Relaxed structures: Pb2Mg2SSe3

Hydrostatic pressure was applied to Pb2Mg2SSe3. The atoms and the lattice relaxed at each pressure.

Pb2Mg2SSe3 (P4mm), relaxed in HSE06 (VASP):
{"group": "P4mm", "cell": {"a": 4.147, "c": 11.503}, "sites": [["Mg", "1a", 0, 0, 0.7526], ["Mg", "1b", 0.5, 0.5, 0.991], ["Pb", "1a", 0, 0, 0.2397], ["Pb", "1b", 0.5, 0.5, 0.5137], ["S", "1a", 0, 0, 0.5336], ["Se", "1a", 0, 0, 0.9858], ["Se", "1b", 0.5, 0.5, 0.221], ["Se", "1b", 0.5, 0.5, 0.7626]]}

Pb2Mg2SSe3 (P4mm), relaxed in r2SCAN (VASP):
{"group": "P4mm", "cell": {"a": 4.151, "c": 11.503}, "sites": [["Mg", "1a", 0, 0, 0.7532], ["Mg", "1b", 0.5, 0.5, 0.9904], ["Pb", "1a", 0, 0, 0.2424], ["Pb", "1b", 0.5, 0.5, 0.5118], ["S", "1a", 0, 0, 0.5331], ["Se", "1a", 0, 0, 0.9863], ["Se", "1b", 0.5, 0.5, 0.2208], ["Se", "1b", 0.5, 0.5, 0.7619]]}

Pb2Mg2SSe3 (P4mm), at 1.5 GPa, relaxed in HSE06 (VASP):
{"group": "P4mm", "cell": {"a": 4.109, "c": 11.384}, "sites": [["Mg", "1a", 0, 0, 0.7526], ["Mg", "1b", 0.5, 0.5, 0.9911], ["Pb", "1a", 0, 0, 0.2434], ["Pb", "1b", 0.5, 0.5, 0.5109], ["S", "1a", 0, 0, 0.5312], ["Se", "1a", 0, 0, 0.9866], ["Se", "1b", 0.5, 0.5, 0.2224], ["Se", "1b", 0.5, 0.5, 0.7618]]}

Pb2Mg2SSe3 (P4mm), at 1.5 GPa, relaxed in PBEsol (VASP):
{"group": "P4mm", "cell": {"a": 4.077, "c": 11.301}, "sites": [["Mg", "1a", 0, 0, 0.7516], ["Mg", "1b", 0.5, 0.5, 0.992], ["Pb", "1a", 0, 0, 0.2484], ["Pb", "1b", 0.5, 0.5, 0.507], ["S", "1a", 0, 0, 0.5266], ["Se", "1a", 0, 0, 0.9879], ["Se", "1b", 0.5, 0.5, 0.2261], ["Se", "1b", 0.5, 0.5, 0.7606]]}

Pb2Mg2SSe3 (P4mm), at 1.5 GPa, relaxed in r2SCAN (VASP):
{"group": "P4mm", "cell": {"a": 4.113, "c": 11.398}, "sites": [["Mg", "1a", 0, 0, 0.7532], ["Mg", "1b", 0.5, 0.5, 0.9904], ["Pb", "1a", 0, 0, 0.2455], ["Pb", "1b", 0.5, 0.5, 0.5095], ["S", "1a", 0, 0, 0.5314], ["Se", "1a", 0, 0, 0.9869], ["Se", "1b", 0.5, 0.5, 0.2218], ["Se", "1b", 0.5, 0.5, 0.7612]]}

Pb2Mg2SSe3 (P4mm), at 3 GPa, relaxed in HSE06 (VASP):
{"group": "P4mm", "cell": {"a": 4.076, "c": 11.293}, "sites": [["Mg", "1a", 0, 0, 0.7528], ["Mg", "1b", 0.5, 0.5, 0.991], ["Pb", "1a", 0, 0, 0.2459], ["Pb", "1b", 0.5, 0.5, 0.509], ["S", "1a", 0, 0, 0.5301], ["Se", "1a", 0, 0, 0.9872], ["Se", "1b", 0.5, 0.5, 0.2228], ["Se", "1b", 0.5, 0.5, 0.7612]]}

Pb2Mg2SSe3 (P4mm), at 3 GPa, relaxed in PBEsol (VASP):
{"group": "P4mm", "cell": {"a": 4.045, "c": 11.223}, "sites": [["Mg", "1a", 0, 0, 0.752], ["Mg", "1b", 0.5, 0.5, 0.9917], ["Pb", "1a", 0, 0, 0.25], ["Pb", "1b", 0.5, 0.5, 0.5057], ["S", "1a", 0, 0, 0.5263], ["Se", "1a", 0, 0, 0.9883], ["Se", "1b", 0.5, 0.5, 0.2258], ["Se", "1b", 0.5, 0.5, 0.7601]]}

Pb2Mg2SSe3 (P4mm), at 3 GPa, relaxed in r2SCAN (VASP):
{"group": "P4mm", "cell": {"a": 4.08, "c": 11.313}, "sites": [["Mg", "1a", 0, 0, 0.7534], ["Mg", "1b", 0.5, 0.5, 0.9904], ["Pb", "1a", 0, 0, 0.2478], ["Pb", "1b", 0.5, 0.5, 0.5078], ["S", "1a", 0, 0, 0.5305], ["Se", "1a", 0, 0, 0.9874], ["Se", "1b", 0.5, 0.5, 0.222], ["Se", "1b", 0.5, 0.5, 0.7607]]}

Pb2Mg2SSe3 (P4mm), at 4.5 GPa, relaxed in HSE06 (VASP):
{"group": "P4mm", "cell": {"a": 4.045, "c": 11.218}, "sites": [["Mg", "1a", 0, 0, 0.7531], ["Mg", "1b", 0.5, 0.5, 0.9907], ["Pb", "1a", 0, 0, 0.2478], ["Pb", "1b", 0.5, 0.5, 0.5076], ["S", "1a", 0, 0, 0.5295], ["Se", "1a", 0, 0, 0.9877], ["Se", "1b", 0.5, 0.5, 0.2228], ["Se", "1b", 0.5, 0.5, 0.7607]]}

Pb2Mg2SSe3 (P4mm), at 4.5 GPa, relaxed in PBEsol (VASP):
{"group": "P4mm", "cell": {"a": 4.015, "c": 11.155}, "sites": [["Mg", "1a", 0, 0, 0.7524], ["Mg", "1b", 0.5, 0.5, 0.9913], ["Pb", "1a", 0, 0, 0.2515], ["Pb", "1b", 0.5, 0.5, 0.5046], ["S", "1a", 0, 0, 0.5263], ["Se", "1a", 0, 0, 0.9888], ["Se", "1b", 0.5, 0.5, 0.2253], ["Se", "1b", 0.5, 0.5, 0.7597]]}

Pb2Mg2SSe3 (P4mm), at 4.5 GPa, relaxed in r2SCAN (VASP):
{"group": "P4mm", "cell": {"a": 4.049, "c": 11.24}, "sites": [["Mg", "1a", 0, 0, 0.7537], ["Mg", "1b", 0.5, 0.5, 0.9901], ["Pb", "1a", 0, 0, 0.2496], ["Pb", "1b", 0.5, 0.5, 0.5065], ["S", "1a", 0, 0, 0.5302], ["Se", "1a", 0, 0, 0.9878], ["Se", "1b", 0.5, 0.5, 0.2219], ["Se", "1b", 0.5, 0.5, 0.7602]]}

Pb2Mg2SSe3 (P4mm), at 6 GPa, relaxed in HSE06 (VASP):
{"group": "P4mm", "cell": {"a": 4.017, "c": 11.151}, "sites": [["Mg", "1a", 0, 0, 0.7535], ["Mg", "1b", 0.5, 0.5, 0.9904], ["Pb", "1a", 0, 0, 0.2495], ["Pb", "1b", 0.5, 0.5, 0.5064], ["S", "1a", 0, 0, 0.5293], ["Se", "1a", 0, 0, 0.9882], ["Se", "1b", 0.5, 0.5, 0.2226], ["Se", "1b", 0.5, 0.5, 0.7602]]}

Pb2Mg2SSe3 (P4mm), at 6 GPa, relaxed in PBEsol (VASP):
{"group": "P4mm", "cell": {"a": 3.988, "c": 11.093}, "sites": [["Mg", "1a", 0, 0, 0.7529], ["Mg", "1b", 0.5, 0.5, 0.9909], ["Pb", "1a", 0, 0, 0.2529], ["Pb", "1b", 0.5, 0.5, 0.5036], ["S", "1a", 0, 0, 0.5266], ["Se", "1a", 0, 0, 0.9892], ["Se", "1b", 0.5, 0.5, 0.2247], ["Se", "1b", 0.5, 0.5, 0.7592]]}

Pb2Mg2SSe3 (P4mm), at 6 GPa, relaxed in r2SCAN (VASP):
{"group": "P4mm", "cell": {"a": 4.021, "c": 11.176}, "sites": [["Mg", "1a", 0, 0, 0.7541], ["Mg", "1b", 0.5, 0.5, 0.9898], ["Pb", "1a", 0, 0, 0.2512], ["Pb", "1b", 0.5, 0.5, 0.5053], ["S", "1a", 0, 0, 0.5302], ["Se", "1a", 0, 0, 0.9883], ["Se", "1b", 0.5, 0.5, 0.2215], ["Se", "1b", 0.5, 0.5, 0.7597]]}
